Orthorhombic ScInO3 from first principles

ScInO3 was derived from Sc2O3 (Pnma) by replacing 50% of the Sc by Y in an ordered pattern, then replacing Y by In.

How was it computed?
HSE06: hybrid DFT (our DFT code), gave the structure
r2SCAN: meta-GGA DFT (our DFT code), relaxed for itself
MACE-MPA-0+D3(BJ): machine-learned potential, relaxed for itself

Computing times, on virtual CPUs of a shared AMD EPYC server
Method | k-points | One run
HSE06 (our DFT code) | 4×7×2 | 3 min on 2 CPUs
r2SCAN (our DFT code) | 4×7×2 | 82 s on 1 CPU
TPSS (VASP) | 4×7×2 | not given
TASK (GPAW) | 4×7×2 | not given
r2SCANh (our DFT code) | 2×4×1 | 66 s on 1 CPU
G0W0@r2SCAN (VASP) | 3×5×1 | not given
evGW@r2SCAN (VASP) | 2×4×1 | not given
MACE-MPA-0+D3(BJ) | n/a | under 1 s on 1 CPU
One run is the wall time to compute the 20-atom cell from scratch, at fixed geometry with those k-points, plus any analysis of its bands, orbitals and charges, which differs between methods.

Where are the atoms?
The crystal is orthorhombic (Pmn21). Its primitive cell in POSCAR format:
ScInO3
1.0
6.1062 0 0
0 3.0624 0
0 0 11.8359
O In Sc
12 4 4
Direct
0.5552 0.25 0.9039
0.4734 0.75 0.0998
0.9448 0.75 0.4039
0.0266 0.25 0.5998
0.6677 0.25 0.28
0.3146 0.75 0.7226
0.8323 0.75 0.78
0.1854 0.25 0.2226
0.8821 0.25 0.0749
0.1152 0.75 0.925
0.6179 0.75 0.5749
0.3848 0.25 0.425
0.5958 0.25 0.7195
0.9042 0.75 0.2195
0.2277 0.75 0.5297
0.2723 0.25 0.0297
0.4074 0.75 0.2766
0.0926 0.25 0.7766
0.755 0.25 0.4681
0.745 0.75 0.9681

What does the calculation predict?
Band gap (eV): HSE06 gives 3.94, r2SCAN gives 2.95
Formation energy (eV/atom): HSE06 gives −2.457, r2SCAN gives −2.648, MACE-MPA-0+D3(BJ) gives −2.610
Volume per atom (Å³): HSE06 gives 11.07, r2SCAN gives 11.10, MACE-MPA-0+D3(BJ) gives 11.27
Bulk modulus (GPa): MACE-MPA-0+D3(BJ) gives 158

In HSE06 the gap is indirect. evGW@r2SCAN tends to overestimate gaps. The self-consistent evGW@r2SCAN in the program VASP gives a band gap of 4.10 eV.

What is known of its stability?
At 0 K, MACE-MPA-0+D3(BJ) finds no imaginary vibration in a supercell of 40 atoms.